Relaxed structures: AuCu4Sn3

In AuCu4Sn3, a fraction x of the Sn atoms was replaced by In. Every composition used one cell of 8 atoms with 3 of these sites, and the atoms and the lattice relaxed.

AuCu4Sn3 (Pmm2), relaxed in PBEsol (our DFT code):
{"group": "Pmm2", "cell": {"a": 4.1, "b": 4.966, "c": 6.948}, "sites": [["Au", "1d", 0.5, 0.5, 0.1611], ["Cu", "2g", 0, 0.2524, 0.003], ["Cu", "2h", 0.5, 0.25, 0.4964], ["Sn", "1a", 0, 0, 0.3327], ["Sn", "1b", 0, 0.5, 0.6638], ["Sn", "1c", 0.5, 0, 0.8437]]}

AuCu4Sn3 (Pmm2), relaxed in HSE06 (our DFT code):
{"group": "Pmm2", "cell": {"a": 4.09, "b": 5.019, "c": 7.18}, "sites": [["Au", "1d", 0.5, 0.5, 0.1679], ["Cu", "2g", 0, 0.2519, 0.0024], ["Cu", "2h", 0.5, 0.2492, 0.4976], ["Sn", "1a", 0, 0, 0.3269], ["Sn", "1b", 0, 0.5, 0.6689], ["Sn", "1c", 0.5, 0, 0.8363]]}

AuCu4Sn3 (Pmm2), relaxed in HISS+SOC (our DFT code):
{"group": "Pmm2", "cell": {"a": 4.068, "b": 5.01, "c": 7.151}, "sites": [["Au", "1d", 0.5, 0.5, 0.1681], ["Cu", "2g", 0, 0.2517, 0.0022], ["Cu", "2h", 0.5, 0.2491, 0.4978], ["Sn", "1a", 0, 0, 0.3263], ["Sn", "1b", 0, 0.5, 0.6694], ["Sn", "1c", 0.5, 0, 0.8363]]}

AuCu4Sn3 (Pmm2), relaxed in LDA (SIESTA):
{"group": "Pmm2", "cell": {"a": 4.064, "b": 4.907, "c": 6.881}, "sites": [["Au", "1d", 0.5, 0.5, 0.1615], ["Cu", "2g", 0, 0.2534, 0.0027], ["Cu", "2h", 0.5, 0.2497, 0.4968], ["Sn", "1a", 0, 0, 0.3315], ["Sn", "1b", 0, 0.5, 0.6627], ["Sn", "1c", 0.5, 0, 0.8452]]}

AuCu4InSn2 (Pmm2), unstable to distortion according to a learned potential, relaxed in PBEsol (our DFT code):
{"group": "Pmm2", "cell": {"a": 4.147, "b": 4.95, "c": 6.9}, "sites": [["Au", "1d", 0.5, 0.5, 0.1563], ["Cu", "2g", 0, 0.2518, 0.0056], ["Cu", "2h", 0.5, 0.2507, 0.4936], ["In", "1b", 0, 0.5, 0.6613], ["Sn", "1a", 0, 0, 0.3394], ["Sn", "1c", 0.5, 0, 0.8444]]}

AuCu4InSn2 (Pmm2), unstable to distortion according to a learned potential, relaxed in HSE06 (our DFT code) (doubtful: it relaxed to a cell whose proportions differ from the given one's by over 8%):
{"group": "Pmm2", "cell": {"a": 4.396, "b": 5.231, "c": 6.403}, "sites": [["Au", "1d", 0.5, 0.5, 0.1134], ["Cu", "2g", 0, 0.2493, 0.0136], ["Cu", "2h", 0.5, 0.2529, 0.4833], ["In", "1b", 0, 0.5, 0.6408], ["Sn", "1a", 0, 0, 0.3773], ["Sn", "1c", 0.5, 0, 0.8747]]}

AuCu4InSn2 (Pmm2), unstable to distortion according to a learned potential, relaxed in LDA (SIESTA):
{"group": "Pmm2", "cell": {"a": 4.097, "b": 4.895, "c": 6.839}, "sites": [["Au", "1d", 0.5, 0.5, 0.1582], ["Cu", "2g", 0, 0.2529, 0.0045], ["Cu", "2h", 0.5, 0.2504, 0.495], ["In", "1b", 0, 0.5, 0.6607], ["Sn", "1a", 0, 0, 0.3366], ["Sn", "1c", 0.5, 0, 0.8455]]}

AuCu4In2Sn (Pmm2), unstable to distortion according to a learned potential, relaxed in PBEsol (our DFT code):
{"group": "Pmm2", "cell": {"a": 4.143, "b": 4.907, "c": 6.969}, "sites": [["Au", "1d", 0.5, 0.5, 0.1594], ["Cu", "2g", 0, 0.253, 0.0031], ["Cu", "2h", 0.5, 0.2509, 0.4963], ["In", "1a", 0, 0, 0.336], ["In", "1c", 0.5, 0, 0.8431], ["Sn", "1b", 0, 0.5, 0.6627]]}

AuCu4In3 (Pmm2), unstable to distortion according to a learned potential, relaxed in PBEsol (our DFT code):
{"group": "Pmm2", "cell": {"a": 4.134, "b": 4.826, "c": 7.113}, "sites": [["Au", "1d", 0.5, 0.5, 0.1633], ["Cu", "2g", 0, 0.2528, 0.0044], ["Cu", "2h", 0.5, 0.2505, 0.4948], ["In", "1a", 0, 0, 0.3305], ["In", "1b", 0, 0.5, 0.6673], ["In", "1c", 0.5, 0, 0.8405]]}

AuCu4In3 (Pmm2), unstable to distortion according to a learned potential, relaxed in HISS+SOC (our DFT code):
{"group": "Pmm2", "cell": {"a": 4.317, "b": 4.951, "c": 6.906}, "sites": [["Au", "1d", 0.5, 0.5, 0.1455], ["Cu", "2g", 0, 0.2524, 0.0058], ["Cu", "2h", 0.5, 0.251, 0.4927], ["In", "1a", 0, 0, 0.3444], ["In", "1b", 0, 0.5, 0.6558], ["In", "1c", 0.5, 0, 0.8574]]}

AuCu4In3 (Pmm2), unstable to distortion according to a learned potential, relaxed in LDA (SIESTA):
{"group": "Pmm2", "cell": {"a": 4.077, "b": 4.784, "c": 7.014}, "sites": [["Au", "1d", 0.5, 0.5, 0.1638], ["Cu", "2g", 0, 0.2534, 0.0036], ["Cu", "2h", 0.5, 0.2501, 0.4958], ["In", "1a", 0, 0, 0.3291], ["In", "1b", 0, 0.5, 0.6662], ["In", "1c", 0.5, 0, 0.8421]]}
